Relaxed structures: CaYPt2

In CaYPt2, every Ca atom was replaced by Sc, Sr or Ba. Each began in the structure of CaYPt2, and the atoms and the lattice relaxed within its symmetry.

CaYPt2 (Amm2), relaxed in BLYP (VASP):
{"group": "Amm2", "cell": {"a": 4.417, "b": 3.957, "c": 10.896}, "sites": [["Ca", "2a", 0, 0, 0.0009], ["Pt", "2a", 0, 0, 0.7294], ["Pt", "2b", 0.5, 0, 0.5554], ["Y", "2b", 0.5, 0, 0.2812]]}

ScYPt2 (Amm2), relaxed in PBEsol (our DFT code):
{"group": "Amm2", "cell": {"a": 4.41, "b": 3.549, "c": 10.154}, "sites": [["Pt", "2a", 0, 0, 0.7267], ["Pt", "2b", 0.5, 0, 0.5533], ["Sc", "2a", 0, 0, 0.0044], ["Y", "2b", 0.5, 0, 0.2825]]}

SrYPt2 (Amm2), relaxed in PBEsol (our DFT code):
{"group": "Amm2", "cell": {"a": 4.375, "b": 3.901, "c": 10.935}, "sites": [["Pt", "2a", 0, 0, 0.7254], ["Pt", "2b", 0.5, 0, 0.5674], ["Sr", "2a", 0, 0, 0.9978], ["Y", "2b", 0.5, 0, 0.2763]]}

SrYPt2 (Amm2), relaxed in BLYP (VASP):
{"group": "Amm2", "cell": {"a": 4.53, "b": 4.023, "c": 11.311}, "sites": [["Pt", "2a", 0, 0, 0.7306], ["Pt", "2b", 0.5, 0, 0.5633], ["Sr", "2a", 0, 0, 0.9994], ["Y", "2b", 0.5, 0, 0.2734]]}

BaYPt2 (Amm2), relaxed in PBEsol (our DFT code):
{"group": "Amm2", "cell": {"a": 4.403, "b": 3.915, "c": 11.62}, "sites": [["Ba", "2a", 0, 0, 0.9945], ["Pt", "2a", 0, 0, 0.7286], ["Pt", "2b", 0.5, 0, 0.578], ["Y", "2b", 0.5, 0, 0.2656]]}

SrYPt2 (Amm2), held on the lattice of CaYPt2, relaxed in r2SCAN (our DFT code):
{"group": "Amm2", "cell": {"a": 4.317, "b": 3.887, "c": 10.671}, "sites": [["Pt", "2a", 0, 0, 0.7265], ["Pt", "2b", 0.5, 0, 0.5611], ["Sr", "2a", 0, 0, 0.9989], ["Y", "2b", 0.5, 0, 0.2803]]}

SrYPt2 (Amm2), held on the lattice of CaYPt2, relaxed in PBEsol (our DFT code):
{"group": "Amm2", "cell": {"a": 4.31, "b": 3.827, "c": 10.562}, "sites": [["Pt", "2a", 0, 0, 0.7262], ["Pt", "2b", 0.5, 0, 0.5619], ["Sr", "2a", 0, 0, 0.9987], ["Y", "2b", 0.5, 0, 0.2801]]}
